Relaxed structures: Au2Al

Films of Au2Al with (101) faces were cut to different thicknesses. Each has the bulk's composition, and bare surfaces. The in-plane lattice was held at the bulk's, and all atoms relaxed.

The (101) surface of Au2Al (I4/mmm), 6.2 Å film, relaxed in r2SCAN:
6
Lattice="3.3443 0 0 -1.6721 4.7031 0 0 0 18.2473" pbc="T T F"
Au 1.672 0.196 6.543
Al 1.672 3.47 7.736
Au 0 1.591 8.357
Au 0 4.231 9.89
Al 1.672 2.351 10.511
Au 0 0.923 11.704

The (101) surface of Au2Al (I4/mmm), 6.2 Å film, relaxed in PBEsol:
6
Lattice="3.3306 0 0 -1.6653 4.6723 0 0 0 18.2473" pbc="T T F"
Au 1.665 0.346 6.638
Al 1.665 3.384 7.583
Au 0 1.611 8.478
Au 0 4.172 9.769
Al 1.665 2.399 10.664
Au 0 0.765 11.609

The (101) surface of Au2Al (I4/mmm), 6.2 Å film, relaxed in r2SCAN+SOC:
6
Lattice="3.3425 0 0 -1.6713 4.6762 0 0 0 18.2473" pbc="T T F"
Au 1.671 0.272 6.578
Al 1.671 3.453 7.691
Au 0 1.606 8.393
Au 0 4.182 9.854
Al 1.671 2.335 10.557
Au 0 0.839 11.669

The (101) surface of Au2Al (I4/mmm), 9.3 Å film, relaxed in r2SCAN:
9
Lattice="3.3443 0 0 -1.6721 4.7031 0 0 0 21.3592" pbc="T T F"
Au 0 4.647 6.85
Al 1.672 2.734 6.98
Au 0 1.53 8.587
Au 0 4.075 9.72
Al 1.672 2.313 10.68
Au 0 0.552 11.639
Au 0 3.097 12.772
Al 1.672 1.892 14.379
Au 1.672 4.683 14.509

The (101) surface of Au2Al (I4/mmm), 9.3 Å film, relaxed in PBEsol:
9
Lattice="3.3306 0 0 -1.6653 4.6723 0 0 0 21.3592" pbc="T T F"
Au 1.665 0.142 6.828
Al 1.665 2.931 7.194
Au 0 1.537 8.646
Au 0 4.086 9.688
Al 1.665 2.298 10.68
Au 0 0.51 11.671
Au 0 3.06 12.713
Al 1.665 1.665 14.165
Au 1.665 4.454 14.531

The (101) surface of Au2Al (I4/mmm), 9.3 Å film, relaxed in r2SCAN+SOC:
9
Lattice="3.3425 0 0 -1.6713 4.6762 0 0 0 21.3592" pbc="T T F"
Au 0 4.619 6.876
Al 1.671 2.71 6.979
Au 0 1.526 8.594
Au 0 4.059 9.721
Al 1.671 2.3 10.68
Au 0 0.541 11.638
Au 0 3.074 12.765
Al 1.671 1.89 14.38
Au 1.671 4.657 14.483

The (101) surface of Au2Al (I4/mmm), 12.4 Å film, relaxed in r2SCAN:
12
Lattice="3.3443 0 0 -1.6721 4.7031 0 0 0 24.471" pbc="T T F"
Au 1.672 0.35 6.56
Al 1.672 3.478 7.605
Au 0 1.655 8.457
Au 0 4.215 9.696
Al 1.672 2.212 10.603
Au 0 0.43 11.838
Au 0 3.001 12.633
Al 1.672 1.219 13.868
Au 1.672 3.919 14.775
Au 0 1.777 16.014
Al 0 4.656 16.866
Au 1.672 3.081 17.911

The (101) surface of Au2Al (I4/mmm), 12.4 Å film, relaxed in PBEsol:
12
Lattice="3.3306 0 0 -1.6653 4.6723 0 0 0 24.471" pbc="T T F"
Au 1.665 0.405 6.633
Al 1.665 3.406 7.56
Au 0 1.638 8.531
Au 0 4.193 9.686
Al 1.665 2.231 10.631
Au 0 0.424 11.814
Au 0 2.985 12.657
Al 1.665 1.178 13.84
Au 1.665 3.888 14.785
Au 0 1.771 15.94
Al 1.665 0.003 16.911
Au 1.665 3.005 17.838

The (101) surface of Au2Al (I4/mmm), 12.4 Å film, relaxed in r2SCAN+SOC:
12
Lattice="3.3425 0 0 -1.6713 4.6762 0 0 0 24.471" pbc="T T F"
Au 1.671 0.38 6.587
Al 1.671 3.462 7.599
Au 0 1.656 8.474
Au 0 4.201 9.695
Al 1.671 2.214 10.613
Au 0 0.427 11.831
Au 0 2.985 12.64
Al 1.671 1.198 13.858
Au 1.671 3.887 14.776
Au 0 1.756 15.998
Al 0 4.626 16.872
Au 1.671 3.032 17.884

The (101) surface of Au2Al (I4/mmm), 15.6 Å film, relaxed in r2SCAN (doubtful):
15
Lattice="3.3443 0 0 -1.6721 4.7031 0 0 0 27.5829" pbc="T T F"
Au 1.672 0.218 6.685
Al 1.672 3.168 7.391
Au 0 1.558 8.567
Au 0 4.127 9.675
Al 1.672 2.262 10.644
Au 0 0.457 11.746
Au 0 3.021 12.706
Al 1.672 1.118 13.791
Au 1.672 3.919 14.877
Au 0 1.78 15.837
Al 0 4.677 16.939
Au 1.672 2.813 17.908
Au 0 0.678 19.016
Al 0 3.771 20.192
Au 1.672 2.018 20.898

The (101) surface of Au2Al (I4/mmm), 15.6 Å film, relaxed in PBEsol:
15
Lattice="3.3306 0 0 -1.6653 4.6723 0 0 0 27.5829" pbc="T T F"
Au 1.665 0.267 6.737
Al 1.665 3.151 7.404
Au 0 1.555 8.619
Au 0 4.116 9.676
Al 1.665 2.267 10.668
Au 0 0.446 11.749
Au 0 3.004 12.715
Al 1.665 1.111 13.791
Au 1.665 3.89 14.868
Au 0 1.776 15.834
Al 0 4.628 16.915
Au 1.665 2.778 17.907
Au 0 0.667 18.964
Al 0 3.743 20.179
Au 1.665 1.954 20.846

The (101) surface of Au2Al (I4/mmm), 15.6 Å film, relaxed in r2SCAN+SOC:
15
Lattice="3.3425 0 0 -1.6713 4.6762 0 0 0 27.5829" pbc="T T F"
Au 1.671 0.239 6.716
Al 1.671 3.15 7.384
Au 0 1.563 8.579
Au 0 4.117 9.68
Al 1.671 2.258 10.649
Au 0 0.455 11.748
Au 0 3.008 12.708
Al 1.671 1.112 13.791
Au 1.671 3.892 14.875
Au 0 1.768 15.835
Al 0 4.642 16.933
Au 1.671 2.783 17.903
Au 0 0.66 19.004
Al 0 3.75 20.199
Au 1.671 1.985 20.867
